Relaxed structures: LuAgZnP2

A uniaxial stress strained LuAgZnP2 along [0001]. Positive strain is tensile. The atoms and the rest of the lattice relaxed, so that the only stress is the imposed one.

LuAgZnP2 (P3m1), relaxed in PBEsol (VASP):
{"group": "P3m1", "cell": {"a": 4.001, "c": 6.528}, "sites": [["Ag", "1c", "2/3", "1/3", 0.6298], ["Lu", "1a", 0, 0, 0.9865], ["P", "1b", "1/3", "2/3", 0.7707], ["P", "1c", "2/3", "1/3", 0.2388], ["Zn", "1b", "1/3", "2/3", 0.3742]]}

LuAgZnP2 (P3m1), -1% uniaxial strain along [0001], relaxed in PBEsol (VASP):
{"group": "P3m1", "cell": {"a": 4.012, "c": 6.463}, "sites": [["Ag", "1c", "2/3", "1/3", 0.6314], ["Lu", "1a", 0, 0, 0.9869], ["P", "1b", "1/3", "2/3", 0.7701], ["P", "1c", "2/3", "1/3", 0.2378], ["Zn", "1b", "1/3", "2/3", 0.3738]]}

LuAgZnP2 (P3m1), +1% uniaxial strain along [0001], relaxed in PBEsol (VASP):
{"group": "P3m1", "cell": {"a": 3.991, "c": 6.594}, "sites": [["Ag", "1c", "2/3", "1/3", 0.6282], ["Lu", "1a", 0, 0, 0.9863], ["P", "1b", "1/3", "2/3", 0.7715], ["P", "1c", "2/3", "1/3", 0.2399], ["Zn", "1b", "1/3", "2/3", 0.3742]]}

LuAgZnP2 (P3m1), +2% uniaxial strain along [0001], relaxed in PBEsol (VASP):
{"group": "P3m1", "cell": {"a": 3.981, "c": 6.659}, "sites": [["Ag", "1c", "2/3", "1/3", 0.6267], ["Lu", "1a", 0, 0, 0.986], ["P", "1b", "1/3", "2/3", 0.7724], ["P", "1c", "2/3", "1/3", 0.2411], ["Zn", "1b", "1/3", "2/3", 0.3739]]}

LuAgZnP2 (P3m1), +2% uniaxial strain along [0001], other dimensions held, relaxed in PBEsol (VASP):
{"group": "P3m1", "cell": {"a": 4.001, "c": 6.659}, "sites": [["Ag", "1c", "2/3", "1/3", 0.6274], ["Lu", "1a", 0, 0, 0.9856], ["P", "1b", "1/3", "2/3", 0.772], ["P", "1c", "2/3", "1/3", 0.2409], ["Zn", "1b", "1/3", "2/3", 0.3741]]}
